Relaxed structures: Hf2MnIr

One point defect at a time was put into Hf2MnIr: Mn vacancy; Hf vacancy. The perfect cell has 32 atoms. Its lattice was held, and the atoms relaxed.

Hf2MnIr (Fm-3m), relaxed in r2SCAN:
{"group": "Fm-3m", "cell": {"a": 6.412}, "sites": [["Hf", "8c", 0.25, 0.25, 0.25], ["Ir", "4b", 0, 0, 0.5], ["Mn", "4a", 0, 0, 0]]}

A neutral Mn vacancy in Hf2MnIr (Fm-3m), 32-atom cell, relaxed in r2SCAN:
{"group": "Fm-3m", "cell": {"a": 12.824}, "sites": [["Hf", "32f", 0.1239, 0.1239, 0.1239], ["Hf", "32f", 0.1248, 0.1248, 0.3752], ["Ir", "8c", 0.25, 0.25, 0.25], ["Ir", "24e", 0, 0, 0.2503], ["Mn", "4b", 0, 0, 0.5], ["Mn", "24d", 0, 0.25, 0.25]]}

A neutral Mn vacancy in Hf2MnIr (Fm-3m), 32-atom cell, relaxed in PBEsol:
{"group": "Fm-3m", "cell": {"a": 12.726}, "sites": [["Hf", "32f", 0.1238, 0.1238, 0.1238], ["Hf", "32f", 0.1248, 0.1248, 0.3752], ["Ir", "8c", 0.25, 0.25, 0.25], ["Ir", "24e", 0, 0, 0.2505], ["Mn", "4b", 0, 0, 0.5], ["Mn", "24d", 0, 0.25, 0.25]]}

A neutral Hf vacancy in Hf2MnIr (Fm-3m), 32-atom cell, relaxed in r2SCAN:
{"group": "F-43m", "cell": {"a": 12.824}, "sites": [["Hf", "4b", 0, 0, 0.5], ["Hf", "4c", 0.25, 0.25, 0.25], ["Hf", "4d", 0.25, 0.25, 0.75], ["Hf", "24f", 0, 0, 0.2419], ["Hf", "24g", 0.0008, 0.25, 0.25], ["Ir", "16e", 0.1244, 0.1244, 0.3756], ["Ir", "16e", 0.1275, 0.1275, 0.8725], ["Mn", "16e", 0.1238, 0.1238, 0.6238], ["Mn", "16e", 0.1275, 0.1275, 0.1275]]}

A neutral Hf vacancy in Hf2MnIr (Fm-3m), 32-atom cell, relaxed in PBEsol:
{"group": "F-43m", "cell": {"a": 12.726}, "sites": [["Hf", "4b", 0, 0, 0.5], ["Hf", "4c", 0.25, 0.25, 0.25], ["Hf", "4d", 0.25, 0.25, 0.75], ["Hf", "24f", 0, 0, 0.2422], ["Hf", "24g", 0.0009, 0.25, 0.25], ["Ir", "16e", 0.1243, 0.1243, 0.3757], ["Ir", "16e", 0.1268, 0.1268, 0.8732], ["Mn", "16e", 0.1239, 0.1239, 0.6239], ["Mn", "16e", 0.1274, 0.1274, 0.1274]]}
